Relaxed structures: SrCaHf2O6

In SrCaHf2O6, every Hf atom was replaced by Zr, Nb or Pb. Each began in the structure of SrCaHf2O6, and the atoms and the lattice relaxed within its symmetry.

SrCaNb2O6 (P4/mmm), unstable to distortion according to a learned potential, relaxed in LDA (VASP):
{"group": "P4/mmm", "cell": {"a": 5.619, "c": 3.964}, "sites": [["Ca", "1a", 0, 0, 0], ["Nb", "2e", 0, 0.5, 0.5], ["O", "2f", 0, 0.5, 0], ["O", "4k", 0.2483, 0.2483, 0.5], ["Sr", "1c", 0.5, 0.5, 0]]}

SrCaPb2O6 (P4/mmm), unstable to distortion according to a learned potential, relaxed in LDA (VASP):
{"group": "P4/mmm", "cell": {"a": 5.905, "c": 4.175}, "sites": [["Ca", "1a", 0, 0, 0], ["O", "2f", 0, 0.5, 0], ["O", "4k", 0.2473, 0.2473, 0.5], ["Pb", "2e", 0, 0.5, 0.5], ["Sr", "1c", 0.5, 0.5, 0]]}

SrCaPb2O6 (P4/mmm), held on the lattice of SrCaHf2O6, relaxed in LDA (VASP):
{"group": "P4/mmm", "cell": {"a": 5.725, "c": 4.047}, "sites": [["Ca", "1a", 0, 0, 0], ["O", "2f", 0, 0.5, 0], ["O", "4k", 0.2464, 0.2464, 0.5], ["Pb", "2e", 0, 0.5, 0.5], ["Sr", "1c", 0.5, 0.5, 0]]}
